Relaxed structures: ScIn2GaN4

In ScIn2GaN4, every In atom was replaced by Al or Y. Each began in the structure of ScIn2GaN4, and the atoms and the lattice relaxed within its symmetry.

ScIn2GaN4 (R-3m), relaxed in PBEsol (VASP):
{"group": "R-3m", "cell": {"a": 3.198, "c": 31.047}, "sites": [["Ga", "3a", 0, 0, 0], ["In", "6c", 0, 0, 0.251], ["N", "6c", 0, 0, 0.1266], ["N", "6c", 0, 0, 0.3708], ["Sc", "3b", 0, 0, 0.5]]}

ScY2GaN4 (R-3m), relaxed in PBEsol (VASP):
{"group": "R-3m", "cell": {"a": 3.291, "c": 31.382}, "sites": [["Ga", "3a", 0, 0, 0], ["N", "6c", 0, 0, 0.1261], ["N", "6c", 0, 0, 0.3701], ["Sc", "3b", 0, 0, 0.5], ["Y", "6c", 0, 0, 0.2529]]}

ScY2GaN4 (R-3m), held on the lattice of ScIn2GaN4, relaxed in PBEsol (VASP):
{"group": "R-3m", "cell": {"a": 3.198, "c": 31.047}, "sites": [["Ga", "3a", 0, 0, 0], ["N", "6c", 0, 0, 0.1263], ["N", "6c", 0, 0, 0.3696], ["Sc", "3b", 0, 0, 0.5], ["Y", "6c", 0, 0, 0.2529]]}
